Relaxed structures: Sn3Ge3N8

In Sn3Ge3N8, one Sn atom in 6 (site 2 of 3) was replaced by Al, Ga or In. All runs used one cell of 28 atoms, in which the atoms and the lattice relaxed.

Sn3Ge3N8 (Pm), relaxed in LDA (VASP):
{"group": "Pm", "cell": {"a": 8.334, "b": 3.228, "c": 8.391, "beta": 119.01}, "sites": [["Ge", "1a", 0.1577, 0, 0.7561], ["Ge", "1b", 0.7704, 0.5, 0.5939], ["Ge", "1b", 0.8338, 0.5, 0.2447], ["N", "1a", 0.3049, 0, 0.0025], ["N", "1a", 0.3215, 0, 0.6713], ["N", "1a", 0.7095, 0, 0.6693], ["N", "1a", 0.9587, 0, 0.2866], ["N", "1b", 0.0238, 0.5, 0.6904], ["N", "1b", 0.3296, 0.5, 0.3405], ["N", "1b", 0.6566, 0.5, 0.0012], ["N", "1b", 0.6852, 0.5, 0.3472], ["Sn", "1a", 0.2365, 0, 0.4035], ["Sn", "1a", 0.5944, 0, 0.8385], ["Sn", "1b", 0.4174, 0.5, 0.1544]]}

Al substituting for Sn (site 2 of 3) in Sn3Ge3N8 (Pm), 1 in 6, relaxed in LDA (VASP):
28
Lattice="0 -6.3893 0 8.375 0 0.0643 -4.1328 3.1947 7.1968" pbc="T T T"
N 2.678 -4.809 0.313
N 2.678 -1.58 0.313
Ge 2.649 -3.195 1.274
Ge 2.763 0 1.33
Al 6.044 0 1.826
Sn 6.051 -3.195 1.949
N 6.986 -4.909 2.369
N 1.139 -3.195 2.358
N 4.075 -3.195 2.425
N 6.986 -1.481 2.369
N 1.246 0 2.425
N 4.252 0 2.418
Ge 0.33 -4.815 2.888
Ge 0.33 -1.574 2.888
Ge 3.853 -3.195 4.227
Ge 3.908 0 4.209
N 0.059 -1.606 4.718
N 3.096 -1.593 4.705
N 0.059 1.606 4.718
N 3.096 1.593 4.705
N 5.598 -3.195 4.813
N -2.895 0 5.073
Sn -1.814 -1.603 5.474
Sn -1.814 1.603 5.474
Sn 1.578 -1.613 6.047
Sn 1.578 1.613 6.047
N 1.654 -3.195 7.209
N 1.602 0 7.158

Ga substituting for Sn (site 2 of 3) in Sn3Ge3N8 (Pm), 1 in 6, relaxed in LDA (VASP):
28
Lattice="0 -6.4004 0 8.3913 0 0.0635 -4.1417 3.2002 7.2141" pbc="T T T"
N 2.677 -4.813 0.313
N 2.677 -1.588 0.313
Ge 2.658 -3.2 1.279
Ge 2.755 0 1.321
Ga 6.058 0 1.838
Sn 6.056 -3.2 1.936
N 7.014 -4.886 2.383
N 1.156 -3.2 2.377
N 4.089 -3.2 2.434
N 7.014 -1.515 2.383
N 1.241 0 2.421
N 4.227 0 2.432
Ge 0.342 -4.821 2.901
Ge 0.342 -1.579 2.901
Ge 3.868 -3.2 4.241
Ge 3.915 0 4.228
N 0.061 -1.599 4.727
N 3.107 -1.596 4.717
N 0.061 1.599 4.727
N 3.107 1.596 4.717
N 5.601 -3.2 4.856
N -2.889 0 5.065
Sn -1.813 -1.604 5.485
Sn -1.813 1.604 5.485
Sn 1.583 -1.612 6.051
Sn 1.583 1.612 6.051
N 1.61 -3.2 7.2
N 1.599 0 7.165

In substituting for Sn (site 2 of 3) in Sn3Ge3N8 (Pm), 1 in 6, relaxed in LDA (VASP):
28
Lattice="0 -6.4396 0 8.5621 0 0.0643 -4.2254 3.2198 7.1761" pbc="T T T"
N 2.687 -4.825 0.332
N 2.687 -1.614 0.332
Ge 2.77 -3.22 1.315
Ge 2.752 0 1.316
Sn 6.17 -3.22 1.887
In 6.132 0 1.919
N 7.308 -4.804 2.18
N 7.308 -1.636 2.18
N 1.239 0 2.396
N 1.305 -3.22 2.459
N 4.212 -3.22 2.479
N 4.14 0 2.503
Ge 0.384 -4.826 2.85
Ge 0.384 -1.614 2.85
Ge 4.003 -3.22 4.301
Ge 3.988 0 4.309
N 0.049 -1.576 4.66
N 0.049 1.576 4.66
N -2.786 -3.22 4.767
N -2.815 0 4.805
N 3.267 -1.618 4.878
N 3.267 1.618 4.878
Sn -1.813 -1.606 5.461
Sn -1.813 1.606 5.461
Sn 1.569 -1.622 5.991
Sn 1.569 1.622 5.991
N 1.287 -3.22 7.098
N 1.414 0 7.108
